Relaxed structures: FeCo3S8

In FeCo3S8, every S atom was replaced by O, Se or Te. Each began in the structure of FeCo3S8, and the atoms and the lattice relaxed within its symmetry.

FeCo3Te8 (R-3), spin-polarized, relaxed in PBE (GPAW):
{"group": "R-3", "cell": {"a": 8.897, "c": 10.924}, "sites": [["Co", "9e", 0, 0.5, 0], ["Fe", "3a", 0, 0, 0], ["Te", "6c", 0, 0, 0.366], ["Te", "18f", 0.0116, 0.2537, 0.1216]]}
